Relaxed structures: HfSe2

Biaxial strain was applied to a sheet of HfSe2 in its plane. Positive strain is tensile. Only the atoms relaxed in the strained cells.

A sheet of HfSe2, -1% biaxial strain in its plane, relaxed in PBEsol:
3
Lattice="3.5807 0 0 -1.7903 3.101 0 0 0 16.3572" pbc="T T F"
Se 0 2.067 6.496
Hf 1.79 1.034 8.179
Se 0 2.067 9.862

A sheet of HfSe2, -0.5% biaxial strain in its plane, relaxed in PBEsol:
3
Lattice="3.5988 0 0 -1.7994 3.1166 0 0 0 16.3572" pbc="T T F"
Se 0 2.078 6.5
Hf 1.799 1.039 8.179
Se 0 2.078 9.857

A sheet of HfSe2, +0.5% biaxial strain in its plane, relaxed in PBEsol:
3
Lattice="3.6349 0 0 -1.8175 3.1479 0 0 0 16.3572" pbc="T T F"
Se 0 2.099 6.51
Hf 1.817 1.049 8.179
Se 0 2.099 9.848

A sheet of HfSe2, +1% biaxial strain in its plane, relaxed in PBEsol:
3
Lattice="3.653 0 0 -1.8265 3.1636 0 0 0 16.3572" pbc="T T F"
Se 0 2.109 6.514
Hf 1.827 1.055 8.179
Se 0 2.109 9.843
